Relaxed structures: RbAg2PS2Se2

One point defect at a time was put into RbAg2PS2Se2: S vacancy; Se-on-S antisite. The perfect cell has 32 atoms. Its lattice was held, and the atoms relaxed.

RbAg2PS2Se2 (C2), relaxed in PBEsol:
{"group": "C2", "cell": {"a": 10.367, "b": 6.637, "c": 6.862, "beta": 126.33}, "sites": [["Ag", "4c", 0.1879, 0.966, 0.6782], ["P", "2b", 0, 0.4751, 0.5], ["Rb", "2a", 0, 0.0584, 0], ["S", "4c", 0.1702, 0.3009, 0.5131], ["Se", "4c", 0.1168, 0.6648, 0.8313]]}

A neutral S vacancy in RbAg2PS2Se2 (C2), 32-atom cell, relaxed in PBEsol (doubtful: the result may have an error that comes from the set-up or the analysis):
31
Lattice="-3.9585 6.6375 5.6048 -3.9585 -6.6375 5.6048 10.3651 0 -0.1982" pbc="T T T"
Ag 7.369 0.059 1.09
Se 3.547 0.804 1.1
P 8.401 3.152 2.489
S -0.277 1.949 2.567
S 6.736 1.917 2.563
P 8.254 -3.398 2.69
S 1.385 -1.398 2.725
P 3.326 -0.643 2.885
Ag 4.454 2.964 3.425
Ag 4.521 -2.781 3.679
Ag -0.577 -0.137 3.919
Se 3.19 0.966 4.508
Se -1.963 4.283 4.583
Se -2.02 -2.174 4.742
Rb -3.773 -6.396 5.481
Rb 1.137 -3.125 5.516
Rb 1.259 3.591 5.546
Rb -3.959 0.365 5.642
Se 4.294 -2.059 6.354
Se 4.449 4.417 6.396
Se -0.763 1.13 6.461
Ag 2.741 0.084 7.015
Ag -1.952 -3.7 7.386
Ag -2.205 2.947 7.596
S 0.945 -1.344 8.304
P -0.744 -0.154 8.291
S -2.435 -1.328 8.366
S -4.504 1.884 8.435
S 2.469 2.266 8.359
Ag -4.446 -0.245 9.765
Se -0.647 1.325 9.958

A neutral Se-on-S antisite in RbAg2PS2Se2 (C2), 32-atom cell, relaxed in PBEsol (doubtful: the result may have an error that comes from the set-up or the analysis):
32
Lattice="-3.9585 6.6375 5.6048 -3.9585 -6.6375 5.6048 10.3651 0 -0.1982" pbc="T T T"
Se 3.291 1.091 0.861
Ag 7.216 -0.221 1.564
S 6.688 1.981 2.549
P 8.385 3.16 2.603
S 1.446 -1.295 2.673
P 3.145 -0.124 2.719
Se 5.011 -1.336 2.843
S -0.271 2.001 2.844
Ag 4.469 3.08 3.62
Ag 4.432 -3.672 3.656
Ag -0.771 -0.2 3.81
Se 3.058 1.148 4.54
Se -2.122 -2.211 4.635
Se -2.089 4.406 4.645
Rb 6.402 -6.259 5.405
Rb 1.228 -2.917 5.51
Rb 1.227 3.739 5.478
Rb -3.954 0.472 5.647
Se 4.549 -2.239 6.359
Se 4.575 4.363 6.365
Se -0.645 1.119 6.503
Ag 3.226 -0.219 7.188
Ag -2.026 -3.54 7.273
Ag -1.976 3.125 7.376
S -2.486 -1.33 8.221
S 2.738 1.969 8.17
S 0.957 -1.314 8.349
P -0.772 -0.186 8.308
P -5.926 3.146 8.421
S -4.205 2.006 8.523
Ag -4.714 -0.241 9.355
Se -0.917 1.036 10.167

A neutral Se-on-S antisite in RbAg2PS2Se2 (C2), 32-atom cell, relaxed in r2SCAN (doubtful: the result may have an error that comes from the set-up or the analysis):
32
Lattice="-4.1891 6.6892 5.8236 -4.1891 -6.6892 5.8236 10.722 0 -0.3803" pbc="T T T"
Se 3.254 1.119 0.88
Ag 7.432 -0.179 1.517
P 8.625 3.18 2.522
S 6.927 2.022 2.565
Se 5.061 -1.358 2.653
P 3.213 -0.13 2.718
S 1.519 -1.292 2.786
S -0.391 2.033 2.822
Ag 4.517 3.163 3.638
Ag 4.483 -3.582 3.772
Ag -0.871 -0.157 3.851
Se 3.236 1.126 4.546
Se -2.12 -2.222 4.737
Se -2.113 4.427 4.745
Rb 6.524 -6.454 5.433
Rb 1.171 -3.064 5.639
Rb 1.178 3.573 5.582
Rb -4.179 0.319 5.843
Se 4.467 -2.228 6.525
Se 4.495 4.401 6.522
Se -0.904 1.117 6.747
Ag 3.228 -0.159 7.403
Ag -2.189 -3.487 7.52
Ag -2.14 3.186 7.645
S 2.747 2.021 8.437
S 0.78 -1.31 8.484
S -2.649 -1.318 8.592
P -0.938 -0.181 8.553
S -4.555 2.025 8.726
P -6.266 3.166 8.751
Ag -5.052 -0.187 9.706
Se -0.988 1.049 10.411
